Relaxed structures: Cu5Zn6

One point defect at a time was put into Cu5Zn6: Zn-on-Cu antisite (site 2 of 3); Zn vacancy (11-fold site). The perfect cell has 33 atoms. Its lattice was held, and the atoms relaxed.

Cu5Zn6 (Immm), relaxed in PBEsol:
{"group": "Immm", "cell": {"a": 3.966, "b": 6.22, "c": 11.444}, "sites": [["Cu", "2a", 0, 0, 0], ["Cu", "4i", 0, 0, 0.311], ["Cu", "4j", 0, 0.5, 0.3422], ["Zn", "4h", 0, 0.2129, 0.5], ["Zn", "8l", 0, 0.2773, 0.1532]]}

A neutral Zn-on-Cu antisite (site 2 of 3) in Cu5Zn6 (Immm), 33-atom cell, relaxed in PBEsol:
{"group": "Imm2", "cell": {"a": 6.22, "b": 11.897, "c": 11.444}, "sites": [["Cu", "2a", 0, 0, 0.1608], ["Cu", "2a", 0, 0, 0.8401], ["Cu", "2b", 0, 0.5, 0.6886], ["Cu", "2b", 0, 0.5, 0.9996], ["Cu", "4d", 0, 0.1659, 0.001], ["Cu", "4d", 0, 0.1666, 0.3119], ["Cu", "4d", 0, 0.1672, 0.6878], ["Cu", "4d", 0, 0.3343, 0.1597], ["Cu", "4d", 0, 0.3351, 0.8414], ["Zn", "2b", 0, 0.5, 0.3101], ["Zn", "4c", 0.2161, 0, 0.6477], ["Zn", "4c", 0.2178, 0.5, 0.5019], ["Zn", "4c", 0.2225, 0, 0.3475], ["Zn", "8e", 0.2148, 0.1676, 0.5001], ["Zn", "8e", 0.2234, 0.3333, 0.6537], ["Zn", "8e", 0.2278, 0.3308, 0.3469]]}

A neutral Zn-on-Cu antisite (site 2 of 3) in Cu5Zn6 (Immm), 33-atom cell, relaxed in r2SCAN:
{"group": "Imm2", "cell": {"a": 6.009, "b": 12.044, "c": 11.882}, "sites": [["Cu", "2a", 0, 0, 0.001], ["Cu", "2a", 0, 0, 0.3173], ["Cu", "2b", 0, 0.5, 0.165], ["Cu", "2b", 0, 0.5, 0.8343], ["Cu", "4d", 0, 0.1643, 0.164], ["Cu", "4d", 0, 0.1653, 0.8349], ["Cu", "4d", 0, 0.333, 0.318], ["Cu", "4d", 0, 0.3334, 0.6823], ["Cu", "4d", 0, 0.3341, 0.9989], ["Zn", "2a", 0, 0, 0.6832], ["Zn", "4c", 0.223, 0.5, 0.3513], ["Zn", "4c", 0.2259, 0, 0.498], ["Zn", "4c", 0.2281, 0.5, 0.6536], ["Zn", "8e", 0.2232, 0.3324, 0.4998], ["Zn", "8e", 0.2296, 0.1669, 0.3455], ["Zn", "8e", 0.2346, 0.1695, 0.654]]}

A neutral Zn vacancy (11-fold site) in Cu5Zn6 (Immm), 33-atom cell, relaxed in PBEsol:
32
Lattice="0 6.2202 0 5.9483 -3.1101 -5.7221 -5.9483 3.1101 -5.7221" pbc="T T T"
Zn 0.028 4.451 -9.804
Zn -0.111 1.747 -9.681
Cu 1.961 2.988 -9.17
Cu -1.994 3.25 -9.227
Cu -0.001 6.193 -7.952
Zn -2.025 1.384 -7.567
Cu -3.98 3.215 -7.522
Cu -0.013 3.151 -7.507
Zn 2.04 4.84 -7.521
Cu 3.956 2.937 -7.383
Zn -1.969 4.898 -7.384
Zn 1.967 1.313 -7.243
Zn 3.922 -1.259 -5.711
Zn -0.146 1.316 -5.711
Cu -2.005 3.086 -5.711
Cu -5.904 3.152 -5.711
Cu 1.923 3.186 -5.711
Zn -4.018 4.964 -5.711
Zn 0.056 4.95 -5.711
Zn -3.894 7.559 -5.711
Zn 1.967 1.313 -4.18
Cu 3.956 2.937 -4.04
Zn -1.969 4.898 -4.038
Zn -2.025 1.384 -3.855
Cu -3.98 3.215 -3.9
Cu -0.013 3.151 -3.916
Zn 2.04 4.84 -3.901
Cu -0.001 6.193 -3.471
Cu 1.961 2.988 -2.252
Cu -1.994 3.25 -2.196
Zn -0.111 1.747 -1.742
Zn 0.028 4.451 -1.619
